Computed properties of Rh2PdAl3 (P4/mmm)

The starting structure is a calculated one from the Alexandria database (agm002327436).

How was it computed?
r2SCAN: meta-GGA DFT (VASP), gave the structure
PBEsol: plane-wave DFT (VASP), relaxed for itself
PET-OMAD-S: machine-learned potential, relaxed for itself

Computing times, on virtual CPUs of a shared Intel Xeon server
Method | k-points | One run
r2SCAN (VASP) | 14×14×4 | not given
r2SCAN (GPAW) | 14×14×4 | 1.9 min on 8 CPUs
PBEsol (VASP) | 14×14×4 | not given
MS-PBEl (VASP) | 14×14×4 | not given
rSCAN (VASP) | 14×14×4 | not given
PET-OMAD-S | n/a | under 1 s on 1 CPU
One run is the wall time to compute the 6-atom cell from scratch, at fixed geometry with those k-points, plus any analysis of its bands, orbitals and charges, which differs between methods.

The density of states is a broadened average over interpolated bands, and can be 20% or more from the value at the Fermi level itself.

Where are the atoms?
The crystal is tetragonal, P4/mmm (No. 123), with a = 2.937 Å, c = 9.444 Å. Its sites are Al 1d (1/2, 1/2, 1/2), 2h (1/2, 1/2, 0.175); Rh 2g (0, 0, 0.337); Pd 1a (0, 0, 0).

What does the calculation predict?
Property | Method and value
Formation energy (eV/atom) | r2SCAN gives −1.065, PBEsol gives −1.011, PET-OMAD-S gives −1.018
Bulk modulus (GPa) | PBEsol gives 196, PET-OMAD-S gives 177
Density of states within 0.4 eV of E_F (states/eV per atom) | r2SCAN gives 0.31, PBEsol gives 0.32
Shear modulus (GPa) | PBEsol gives 82, PET-OMAD-S gives 69

What is known of its stability?
At 0 K, PBEsol finds no imaginary vibration at the zone centre.